Relaxed structures: SrZn2Sb2

Hydrostatic pressure was applied to SrZn2Sb2. The atoms and the lattice relaxed at each pressure.

SrZn2Sb2 (P-3m1), at 1 GPa, relaxed in PBEsol (VASP):
{"group": "P-3m1", "cell": {"a": 4.455, "c": 7.544}, "sites": [["Sb", "2d", "1/3", "2/3", 0.269], ["Sr", "1a", 0, 0, 0], ["Zn", "2d", "1/3", "2/3", 0.6348]]}

SrZn2Sb2 (P-3m1), at 2 GPa, relaxed in PBEsol (VASP):
{"group": "P-3m1", "cell": {"a": 4.432, "c": 7.484}, "sites": [["Sb", "2d", "1/3", "2/3", 0.2679], ["Sr", "1a", 0, 0, 0], ["Zn", "2d", "1/3", "2/3", 0.6349]]}

SrZn2Sb2 (P-3m1), at 4 GPa, relaxed in PBEsol (VASP):
{"group": "P-3m1", "cell": {"a": 4.389, "c": 7.38}, "sites": [["Sb", "2d", "1/3", "2/3", 0.2661], ["Sr", "1a", 0, 0, 0], ["Zn", "2d", "1/3", "2/3", 0.635]]}
